Computed properties of Ti3FeAl4 (P4/mmm)

Ti3FeAl4 was modelled from Mn3FeAl4 (P4/mmm) by replacing Mn by Ti.

PBEsol: plane-wave DFT (VASP), gave the structure
MACE-MPA-0: machine-learned potential, relaxed for itself
r2SCAN: meta-GGA DFT (GPAW), at the PBEsol geometry
TASK: meta-GGA DFT (VASP), at the PBEsol geometry

Computing times, on virtual CPUs of a shared Intel Xeon server
Method | k-points | One run
PBEsol (VASP) | 13×13×3 | not given
r2SCAN (GPAW) | 13×13×3 | 5.5 min on 4 CPUs
TASK (VASP) | 13×13×3 | not given
RPA@PBEsol (VASP) | n/a | not given
MACE-MPA-0 | n/a | under 1 s on 1 CPU
PBEsol+DMFT (w2dynamics) | 12×12×2 | not given
One run is the wall time to compute the 8-atom cell from scratch, at fixed geometry with those k-points, plus any analysis of its bands, orbitals and charges, which differs between methods. The RPA's time for a cell covers about twenty starts of its program, on the primitive cell and several k-meshes, which count as one run. DMFT's k-points and times are for primitive cells, which can have fewer atoms, and one run covers its bands and all the iterations of its loop.

The properties listed below are for a state with no moment on Fe. TASK is a meta-GGA for band gaps, whose exchange depends strongly on the kinetic energy density, with LDA correlation. The density of states is a broadened average over interpolated bands, and can be 20% or more from the value at the Fermi level itself.

The crystal is tetragonal (P4/mmm). Its primitive cell in extended XYZ format, in Å:
8
Lattice="0 1.9982 -1.9982 0 1.9982 1.9982 14.7276 0 0" pbc="T T T"
Al 1.999 1.998 0
Al 12.729 1.998 0
Al 5.984 1.998 0
Al 8.744 1.998 0
Ti 0 0 0
Ti 3.976 0 0
Ti 10.751 0 0
Fe 7.364 0 0

At 0 K, MACE-MPA-0 finds no imaginary vibration in a supercell of 32 atoms. The RPA's numerical error is about 5 meV per atom in a crystal with a clear gap and 15 in one without (40 in a magnetic metal), or at times three times that, so it doesn't resolve smaller differences. Its formation energies count from magnetic elements whose own energies can be 0.1 to 0.2 eV per atom off. In RPA@PBEsol (VASP), at the PBEsol geometry and so with some strain energy, this crystal's formation energy from the elements is −0.350 eV/atom.

Property | Method and value
Formation energy (eV/atom) | PBEsol gives −0.400, MACE-MPA-0 gives −0.383
Volume per atom (Å³) | PBEsol gives 14.70, MACE-MPA-0 gives 15.05
Bulk modulus (GPa) | MACE-MPA-0 gives 132
Density of states at E_F (states/eV per atom) | PBEsol gives 0.96, r2SCAN gives 0.80, TASK gives 0.74

It has no band gap in PBEsol, and the states at the Fermi level are mainly Ti d and Fe d. Dynamical mean-field theory (PBEsol+DMFT in w2dynamics; U = 6.6 eV and J = 0.82 eV on Fe d; U = 3.7 eV and J = 0.57 eV on Ti d) describes the paramagnet at 600 K. Such results depend on U and J. The paramagnet is a Fermi liquid. It has a mass enhancement of 1.4 and no large unscreened d moment.